Relaxed structures: CdHg5Te6

In CdHg5Te6, every Te atom was replaced by S or Se. Each began in the structure of CdHg5Te6, and the atoms and the lattice relaxed within its symmetry.

CdHg5Se6 (Pm), relaxed in PBE:
{"group": "Pm", "cell": {"a": 7.646, "b": 4.427, "c": 10.822, "beta": 90.15}, "sites": [["Cd", "1b", 0.834, 0.5, 0.6673], ["Hg", "1a", 0.3336, 0, 0.6664], ["Hg", "1a", 0.6671, 0, 0.3343], ["Hg", "1a", 0.9996, 0, 0.9987], ["Hg", "1b", 0.1656, 0.5, 0.333], ["Hg", "1b", 0.5002, 0.5, 0.9999], ["Se", "1a", 0.3329, 0, 0.4164], ["Se", "1a", 0.6669, 0, 0.0843], ["Se", "1a", 0.9983, 0, 0.7483], ["Se", "1b", 0.1664, 0.5, 0.083], ["Se", "1b", 0.5021, 0.5, 0.7497], ["Se", "1b", 0.8334, 0.5, 0.4188]]}
